Orthorhombic Sc2TiCu3 from first principles

This crystal was derived from Sc2TiPd3 (Cmmm) by replacing Pd by Cu.

How was it computed?
The geometry is from r2SCAN (500 eV cutoff) under symmetry constraints. Values from the hybrid HSE06, PBEsol and the machine-learned potential MACE-MPA-0 follow a separate relaxation.

Computing times, on virtual CPUs of a shared AMD EPYC server
Method | k-points | One run
r2SCAN | 8×8×11 | 2.4 min on 1 CPU
PBEsol | 8×8×11 | 98 s on 1 CPU
r2SCAN (second run) | 8×8×11 | 82 s on 1 CPU
HSE03 | 7×7×9 | 54 s on 12 CPUs
HSE06 | 7×7×9 | 48 s on 12 CPUs
MACE-MPA-0 | n/a | under 1 s on 1 CPU
PBEsol+DMFT (w2dynamics) | 12×8×8 | not given
One run is the wall time to compute the 6-atom cell from scratch, at fixed geometry with those k-points, plus any analysis of its bands, orbitals and charges, which differs between methods. DMFT's k-points and times are for primitive cells, which can have fewer atoms, and one run covers its bands and all the iterations of its loop.

r2SCAN tends to overstate a metal's moments. HSE06 tends to make a metal's bands too wide and its moments too large, so a GGA is often nearer to measurement. The density of states is a broadened average over interpolated bands, and can be 20% or more from the value at the Fermi level itself. Bulk Sc2TiCu3 was computed with parallel spins. At its relaxed geometry under PBEsol, one antiparallel start ends within 15 meV per magnetic atom, so the true order is left open. That test may not hold for r2SCAN, which finds much larger moments.

Where are the atoms?
{"space_group": "Cmmm (No. 65)", "abc_angstrom": [4.509, 13.515, 3.166], "angles": [90, 90, 90], "sites": [["Sc", "4i", 0, 0.3336, 0], ["Ti", "2a", 0, 0, 0], ["Cu", "2c", 0, 0.5, 0.5], ["Cu", "4j", 0, 0.156, 0.5]]}

What does the calculation predict?
Property | r2SCAN | HSE06 | PBEsol | MACE-MPA-0
Formation energy (eV/atom) | −0.189 | n/a | −0.169 | −0.191
Spin moment per atom (μB) | 0.21 | 0.34 | 0.12 | n/a
Volume per atom (Å³) | 16.08 | n/a | 15.67 | 16.34
Bulk modulus (GPa) | n/a | n/a | 110 | 91
Density of states at E_F (states/eV per atom) | 0.85 | 0.50 | 1.08 | n/a
Shear modulus (GPa) | n/a | n/a | 33 | 41

It has no band gap in r2SCAN, and the states at the Fermi level are mainly Sc d and Ti d. It has none in HSE03 or HSE06 either. Dynamical mean-field theory (PBEsol+DMFT in w2dynamics; U = 3.7 eV and J = 0.57 eV on Ti d) describes the paramagnet at 600 K. Such results depend on U and J. The paramagnet is a Fermi liquid. It has a mass enhancement of 1.3 and no large unscreened d moment.

What is known of its stability?
At 0 K, PBEsol finds no imaginary vibration at the zone centre.